Relaxed structures: CuInTe2

In CuInTe2, every Cu atom was replaced by Li or Ag. Each began in the structure of CuInTe2, and the atoms and the lattice relaxed within its symmetry.

AgInTe2 (P-4m2), relaxed in PBE (Quantum ESPRESSO):
{"group": "P-4m2", "cell": {"a": 4.606, "c": 6.623}, "sites": [["Ag", "1a", 0, 0, 0], ["In", "1c", 0.5, 0.5, 0.5], ["Te", "2g", 0, 0.5, 0.242]]}
